Relaxed structures: AgCuNiSn

Films of AgCuNiSn with (010) faces were cut to different thicknesses. Each has the bulk's composition, and bare surfaces. Indices refer to the conventional cell of the ordered crystal (P21/m). The in-plane lattice was held at the bulk's, and all atoms relaxed.

AgCuNiSn (P21/m), relaxed in PBEsol:
{"group": "P2_1/m", "cell": {"a": 5.326, "b": 4.314, "c": 5.481, "beta": 110.46}, "sites": [["Ag", "2e", 0.1265, 0.25, 0.8883], ["Cu", "2e", 0.3795, 0.75, 0.1839], ["Ni", "2e", 0.1933, 0.25, 0.3899], ["Sn", "2e", 0.3203, 0.75, 0.6586]]}

The (010) surface of AgCuNiSn (P21/m), 4.3 Å film, relaxed in r2SCAN:
8
Lattice="5.5297 -0.0019 0 -1.8769 5.0099 0 0 0 15.1567" pbc="T T F"
Sn 3.138 1.693 6.204
Ag -1.078 4.301 6.517
Cu 0.388 1.98 6.577
Ni 1.713 4.124 6.885
Ni 1.94 0.884 8.272
Ag 4.731 0.707 8.639
Cu 3.265 3.028 8.58
Sn 0.515 3.315 8.952

The (010) surface of AgCuNiSn (P21/m), 4.3 Å film, relaxed in PBEsol:
8
Lattice="5.4789 -0.008 0 -1.8652 4.9909 0 0 0 15.1567" pbc="T T F"
Sn 3.105 1.705 6.219
Ag -1.069 4.281 6.54
Cu 0.387 1.966 6.567
Ni 1.69 4.118 6.871
Ni 1.924 0.865 8.286
Ag 4.683 0.702 8.616
Cu 3.226 3.017 8.59
Sn 0.508 3.278 8.938

The (010) surface of AgCuNiSn (P21/m), 6.5 Å film, relaxed in r2SCAN:
12
Lattice="5.5297 -0.0019 0 -1.8769 5.0099 0 0 0 17.3134" pbc="T T F"
Sn 2.951 1.702 6.282
Cu 0.206 1.918 6.426
Ag -0.991 4.368 6.55
Ni 1.821 4.156 6.683
Ag 4.766 0.661 8.657
Ni 2.042 0.785 8.657
Cu 3.341 3.049 8.657
Sn 0.664 3.182 8.657
Ni 1.821 4.156 10.63
Ag -0.991 4.368 10.763
Cu 0.206 1.918 10.887
Sn 2.951 1.702 11.031

The (010) surface of AgCuNiSn (P21/m), 6.5 Å film, relaxed in PBEsol:
12
Lattice="5.4789 -0.008 0 -1.8652 4.9909 0 0 0 17.3134" pbc="T T F"
Sn 2.939 1.686 6.297
Cu 0.216 1.904 6.443
Ag -0.98 4.345 6.568
Ni 1.806 4.132 6.687
Ag 4.705 0.654 8.657
Ni 1.992 0.799 8.657
Cu 3.295 3.04 8.657
Sn 0.627 3.184 8.657
Ni 1.806 4.132 10.626
Ag -0.98 4.345 10.745
Cu 0.216 1.904 10.871
Sn 2.939 1.686 11.017

The (010) surface of AgCuNiSn (P21/m), 8.6 Å film, relaxed in r2SCAN:
16
Lattice="5.5297 -0.0019 0 -1.8769 5.0099 0 0 0 19.47" pbc="T T F"
Sn 3.122 1.721 6.165
Ag -0.98 4.393 6.464
Cu 0.347 2.006 6.553
Ni 1.836 4.151 6.699
Ni 1.926 0.965 8.375
Cu 3.424 3.096 8.533
Ag 4.769 0.674 8.671
Sn 0.708 3.411 8.784
Sn 2.945 1.597 10.686
Ag -1.116 4.335 10.799
Cu 0.229 1.912 10.937
Ni 1.726 4.043 11.095
Ni 1.817 0.857 12.771
Cu 3.306 3.002 12.917
Ag 4.633 0.616 13.006
Sn 0.531 3.287 13.306

The (010) surface of AgCuNiSn (P21/m), 8.6 Å film, relaxed in PBEsol:
16
Lattice="5.4789 -0.008 0 -1.8652 4.9909 0 0 0 19.47" pbc="T T F"
Sn 3.078 1.715 6.209
Ag -0.976 4.368 6.504
Cu 0.33 1.979 6.566
Ni 1.813 4.138 6.699
Ni 1.881 0.955 8.423
Cu 3.362 3.09 8.563
Ag 4.694 0.662 8.679
Sn 0.669 3.391 8.771
Sn 2.945 1.592 10.699
Ag -1.081 4.321 10.791
Cu 0.251 1.893 10.907
Ni 1.733 4.028 11.047
Ni 1.801 0.845 12.771
Cu 3.284 3.003 12.904
Ag 4.59 0.615 12.966
Sn 0.536 3.268 13.261
